LaVGe4 (F222)

This crystal was built from ScVGe4 (F222; itself made from TiSi2 by substitution) by replacing Sc by La.

How was it computed?
VASP relaxed the cell in PBEsol, with PBE PAW potentials (V_sv, Ge_d, La), a 500 eV cutoff, Gaussian smearing of 0.1 eV.

Computing times, on virtual CPUs of a shared server
Method | k-points | One run
PBEsol (VASP) | 10×10×10 | 4.2 min on 12 CPUs
One run is the wall time to compute the 6-atom cell from scratch, at fixed geometry with those k-points, plus any analysis of its bands, orbitals and charges, which differs between methods.

A machine-learned potential finds that this structure, once disturbed, distorts and gains at least 214 meV per atom. The density of states is a broadened average over interpolated bands, and can be 20% or more from the value at the Fermi level itself. The spins were started parallel, and another order may lie lower.

What does the calculation predict?
Formation energy (eV/atom): PBEsol gives −0.068
Spin moment per atom (μB): PBEsol gives 0.11
Volume per atom (Å³): PBEsol gives 18.98
Density of states at E_F (states/eV per atom): PBEsol gives 0.67

It has no band gap in PBEsol. The machine-learned potential SevenNet-0 has no result, as it relaxes the crystal to another structure.

Where are the atoms?
The crystal is orthorhombic (F222). Its primitive cell in POSCAR format:
LaVGe4
1.0
0 4.4623 4.721
2.7029 0 4.721
2.7029 4.4623 0
La V Ge
1 1 4
Direct
0.5 0.5 0.5
0.75 0.75 0.75
0.8481 0.1519 0.8481
0.1519 0.8481 0.1519
0.0981 0.4019 0.0981
0.4019 0.0981 0.4019